Relaxed structures: HfGe

One point defect at a time was put into HfGe: Ge vacancy; Hf vacancy; O interstitial. The perfect cell has 32 atoms. Its lattice was held, and the atoms relaxed.

HfGe (Fm-3m), relaxed in r2SCAN:
{"group": "Fm-3m", "cell": {"a": 5.417}, "sites": [["Ge", "4b", 0, 0, 0.5], ["Hf", "4a", 0, 0, 0]]}

A neutral Ge vacancy in HfGe (Fm-3m), 32-atom cell, relaxed in r2SCAN:
{"group": "Im-3m", "cell": {"a": 10.833}, "sites": [["Ge", "6b", 0, 0, 0.5], ["Ge", "24h", 0, 0.2491, 0.2491], ["Hf", "8c", 0.25, 0.25, 0.25], ["Hf", "12d", 0, 0.25, 0.5], ["Hf", "12e", 0, 0, 0.2539]]}

A neutral Ge vacancy in HfGe (Fm-3m), 32-atom cell, relaxed in PBEsol:
{"group": "Im-3m", "cell": {"a": 10.739}, "sites": [["Ge", "6b", 0, 0, 0.5], ["Ge", "24h", 0, 0.2493, 0.2493], ["Hf", "8c", 0.25, 0.25, 0.25], ["Hf", "12d", 0, 0.25, 0.5], ["Hf", "12e", 0, 0, 0.2522]]}

A neutral Hf vacancy in HfGe (Fm-3m), 32-atom cell, relaxed in r2SCAN:
{"group": "Im-3m", "cell": {"a": 10.833}, "sites": [["Ge", "8c", 0.25, 0.25, 0.25], ["Ge", "12d", 0, 0.25, 0.5], ["Ge", "12e", 0, 0, 0.2445], ["Hf", "6b", 0, 0, 0.5], ["Hf", "24h", 0, 0.2495, 0.2495]]}

A neutral Hf vacancy in HfGe (Fm-3m), 32-atom cell, relaxed in PBEsol:
{"group": "Im-3m", "cell": {"a": 10.739}, "sites": [["Ge", "8c", 0.25, 0.25, 0.25], ["Ge", "12d", 0, 0.25, 0.5], ["Ge", "12e", 0, 0, 0.2408], ["Hf", "6b", 0, 0, 0.5], ["Hf", "24h", 0, 0.2499, 0.2499]]}

A neutral O interstitial in HfGe (Fm-3m), 32-atom cell, relaxed in r2SCAN:
{"group": "R3m", "cell": {"a": 15.321, "c": 9.382}, "sites": [["Ge", "3a", 0, 0, 0.4431], ["Ge", "9b", 0.008, 0.504, 0.493], ["Ge", "9b", 0.0843, 0.1687, 0.1656], ["Ge", "9b", 0.1689, 0.0844, 0.8383], ["Ge", "18c", 0.0015, 0.25, 0.4975], ["Hf", "3a", 0, 0, 0.0069], ["Hf", "9b", 0.08, 0.16, 0.6584], ["Hf", "9b", 0.1683, 0.3365, 0.3315], ["Hf", "9b", 0.1793, 0.0896, 0.3202], ["Hf", "18c", 0.0824, 0.4154, 0.6662], ["O", "3a", 0, 0, 0.6462]]}

A neutral O interstitial in HfGe (Fm-3m), 32-atom cell, relaxed in PBEsol:
{"group": "R3m", "cell": {"a": 15.187, "c": 9.3}, "sites": [["Ge", "3a", 0, 0, 0.4397], ["Ge", "9b", 0.0097, 0.5049, 0.4921], ["Ge", "9b", 0.0842, 0.1685, 0.1681], ["Ge", "9b", 0.1674, 0.0837, 0.8381], ["Ge", "18c", 0.0021, 0.2513, 0.4973], ["Hf", "3a", 0, 0, 0.0093], ["Hf", "9b", 0.0799, 0.1598, 0.6549], ["Hf", "9b", 0.1688, 0.3376, 0.3315], ["Hf", "9b", 0.1816, 0.0908, 0.3207], ["Hf", "18c", 0.0833, 0.4161, 0.6672], ["O", "3a", 0, 0, 0.6477]]}
